Relaxed structures: YSc5Al4

In YSc5Al4, every Sc atom was replaced by Ti or Zr. Each began in the structure of YSc5Al4, and the atoms and the lattice relaxed within its symmetry.

YSc5Al4 (P4/mmm), relaxed in PBEsol (our DFT code):
{"group": "P4/mmm", "cell": {"a": 3.346, "c": 18.3}, "sites": [["Al", "2g", 0, 0, 0.2242], ["Al", "2g", 0, 0, 0.4086], ["Sc", "1d", 0.5, 0.5, 0.5], ["Sc", "2h", 0.5, 0.5, 0.1315], ["Sc", "2h", 0.5, 0.5, 0.3172], ["Y", "1a", 0, 0, 0]]}

YSc5Al4 (P4/mmm), relaxed in BEEF-vdW (VASP):
{"group": "P4/mmm", "cell": {"a": 3.374, "c": 18.479}, "sites": [["Al", "2g", 0, 0, 0.2252], ["Al", "2g", 0, 0, 0.4089], ["Sc", "1d", 0.5, 0.5, 0.5], ["Sc", "2h", 0.5, 0.5, 0.1327], ["Sc", "2h", 0.5, 0.5, 0.3179], ["Y", "1a", 0, 0, 0]]}

YSc5Al4 (P4/mmm), relaxed in r2SCAN+D3(BJ)-ATM (our DFT code):
{"group": "P4/mmm", "cell": {"a": 3.355, "c": 18.537}, "sites": [["Al", "2g", 0, 0, 0.2269], ["Al", "2g", 0, 0, 0.4095], ["Sc", "1d", 0.5, 0.5, 0.5], ["Sc", "2h", 0.5, 0.5, 0.1348], ["Sc", "2h", 0.5, 0.5, 0.3189], ["Y", "1a", 0, 0, 0]]}

YSc5Al4 (P4/mmm), relaxed in HSE06 (our DFT code):
{"group": "P4/mmm", "cell": {"a": 3.372, "c": 18.627}, "sites": [["Al", "2g", 0, 0, 0.2275], ["Al", "2g", 0, 0, 0.4096], ["Sc", "1d", 0.5, 0.5, 0.5], ["Sc", "2h", 0.5, 0.5, 0.136], ["Sc", "2h", 0.5, 0.5, 0.3194], ["Y", "1a", 0, 0, 0]]}

YSc5Al4 (P4/mmm), relaxed in LDA (CP2K):
{"group": "P4/mmm", "cell": {"a": 3.301, "c": 18.101}, "sites": [["Al", "2g", 0, 0, 0.2236], ["Al", "2g", 0, 0, 0.4085], ["Sc", "1d", 0.5, 0.5, 0.5], ["Sc", "2h", 0.5, 0.5, 0.1311], ["Sc", "2h", 0.5, 0.5, 0.3169], ["Y", "1a", 0, 0, 0]]}

YTi5Al4 (P4/mmm), unstable to distortion according to a learned potential, relaxed in PBEsol (our DFT code):
{"group": "P4/mmm", "cell": {"a": 2.843, "c": 21.081}, "sites": [["Al", "2g", 0, 0, 0.2173], ["Al", "2g", 0, 0, 0.4054], ["Ti", "1d", 0.5, 0.5, 0.5], ["Ti", "2h", 0.5, 0.5, 0.1256], ["Ti", "2h", 0.5, 0.5, 0.3108], ["Y", "1a", 0, 0, 0]]}

YTi5Al4 (P4/mmm), unstable to distortion according to a learned potential, relaxed in BEEF-vdW (VASP):
{"group": "P4/mmm", "cell": {"a": 2.875, "c": 21.234}, "sites": [["Al", "2g", 0, 0, 0.218], ["Al", "2g", 0, 0, 0.4056], ["Ti", "1d", 0.5, 0.5, 0.5], ["Ti", "2h", 0.5, 0.5, 0.1265], ["Ti", "2h", 0.5, 0.5, 0.3112], ["Y", "1a", 0, 0, 0]]}

YTi5Al4 (P4/mmm), unstable to distortion according to a learned potential, relaxed in r2SCAN+D3(BJ)-ATM (our DFT code):
{"group": "P4/mmm", "cell": {"a": 2.852, "c": 21.205}, "sites": [["Al", "2g", 0, 0, 0.2184], ["Al", "2g", 0, 0, 0.4057], ["Ti", "1d", 0.5, 0.5, 0.5], ["Ti", "2h", 0.5, 0.5, 0.1275], ["Ti", "2h", 0.5, 0.5, 0.3113], ["Y", "1a", 0, 0, 0]]}

YTi5Al4 (P4/mmm), unstable to distortion according to a learned potential, relaxed in HSE06 (our DFT code):
{"group": "P4/mmm", "cell": {"a": 2.858, "c": 21.341}, "sites": [["Al", "2g", 0, 0, 0.2175], ["Al", "2g", 0, 0, 0.4052], ["Ti", "1d", 0.5, 0.5, 0.5], ["Ti", "2h", 0.5, 0.5, 0.1276], ["Ti", "2h", 0.5, 0.5, 0.31], ["Y", "1a", 0, 0, 0]]}

YZr5Al4 (P4/mmm), relaxed in PBEsol (our DFT code):
{"group": "P4/mmm", "cell": {"a": 3.027, "c": 21.933}, "sites": [["Al", "2g", 0, 0, 0.2185], ["Al", "2g", 0, 0, 0.4061], ["Y", "1a", 0, 0, 0], ["Zr", "1d", 0.5, 0.5, 0.5], ["Zr", "2h", 0.5, 0.5, 0.1272], ["Zr", "2h", 0.5, 0.5, 0.3124]]}

YZr5Al4 (P4/mmm), relaxed in BEEF-vdW (VASP):
{"group": "P4/mmm", "cell": {"a": 3.069, "c": 22.078}, "sites": [["Al", "2g", 0, 0, 0.219], ["Al", "2g", 0, 0, 0.4062], ["Y", "1a", 0, 0, 0], ["Zr", "1d", 0.5, 0.5, 0.5], ["Zr", "2h", 0.5, 0.5, 0.1278], ["Zr", "2h", 0.5, 0.5, 0.3127]]}

YZr5Al4 (P4/mmm), relaxed in r2SCAN+D3(BJ)-ATM (our DFT code):
{"group": "P4/mmm", "cell": {"a": 3.047, "c": 22.06}, "sites": [["Al", "2g", 0, 0, 0.2194], ["Al", "2g", 0, 0, 0.4063], ["Y", "1a", 0, 0, 0], ["Zr", "1d", 0.5, 0.5, 0.5], ["Zr", "2h", 0.5, 0.5, 0.1287], ["Zr", "2h", 0.5, 0.5, 0.3129]]}

YZr5Al4 (P4/mmm), relaxed in HSE06 (our DFT code):
{"group": "P4/mmm", "cell": {"a": 3.056, "c": 22.147}, "sites": [["Al", "2g", 0, 0, 0.2189], ["Al", "2g", 0, 0, 0.406], ["Y", "1a", 0, 0, 0], ["Zr", "1d", 0.5, 0.5, 0.5], ["Zr", "2h", 0.5, 0.5, 0.1289], ["Zr", "2h", 0.5, 0.5, 0.3123]]}

YZr5Al4 (P4/mmm), relaxed in LDA (CP2K):
{"group": "P4/mmm", "cell": {"a": 2.994, "c": 21.729}, "sites": [["Al", "2g", 0, 0, 0.218], ["Al", "2g", 0, 0, 0.4059], ["Y", "1a", 0, 0, 0], ["Zr", "1d", 0.5, 0.5, 0.5], ["Zr", "2h", 0.5, 0.5, 0.1264], ["Zr", "2h", 0.5, 0.5, 0.3119]]}

YTi5Al4 (P4/mmm), held on the lattice of YSc5Al4, spin-polarized, relaxed in r2SCAN (our DFT code):
{"group": "P4/mmm", "cell": {"a": 3.371, "c": 18.63}, "sites": [["Al", "2g", 0, 0, 0.242], ["Al", "2g", 0, 0, 0.416], ["Ti", "1d", 0.5, 0.5, 0.5], ["Ti", "2h", 0.5, 0.5, 0.1478], ["Ti", "2h", 0.5, 0.5, 0.3301], ["Y", "1a", 0, 0, 0]]}

YTi5Al4 (P4/mmm), held on the lattice of YSc5Al4, spin-polarized, relaxed in PBEsol (our DFT code):
{"group": "P4/mmm", "cell": {"a": 3.346, "c": 18.3}, "sites": [["Al", "2g", 0, 0, 0.2366], ["Al", "2g", 0, 0, 0.414], ["Ti", "1d", 0.5, 0.5, 0.5], ["Ti", "2h", 0.5, 0.5, 0.1447], ["Ti", "2h", 0.5, 0.5, 0.3271], ["Y", "1a", 0, 0, 0]]}

YTi5Al4 (P4/mmm), held on the lattice of YSc5Al4, spin-polarized, relaxed in BEEF-vdW (VASP) (doubtful):
{"group": "P4/mmm", "cell": {"a": 3.374, "c": 18.478}, "sites": [["Al", "2g", 0, 0, 0.2392], ["Al", "2g", 0, 0, 0.4149], ["Ti", "1d", 0.5, 0.5, 0.5], ["Ti", "2h", 0.5, 0.5, 0.1464], ["Ti", "2h", 0.5, 0.5, 0.3286], ["Y", "1a", 0, 0, 0]]}

YTi5Al4 (P4/mmm), held on the lattice of YSc5Al4, spin-polarized, relaxed in r2SCAN+D3(BJ)-ATM (our DFT code):
{"group": "P4/mmm", "cell": {"a": 3.355, "c": 18.538}, "sites": [["Al", "2g", 0, 0, 0.2417], ["Al", "2g", 0, 0, 0.4158], ["Ti", "1d", 0.5, 0.5, 0.5], ["Ti", "2h", 0.5, 0.5, 0.1476], ["Ti", "2h", 0.5, 0.5, 0.3298], ["Y", "1a", 0, 0, 0]]}
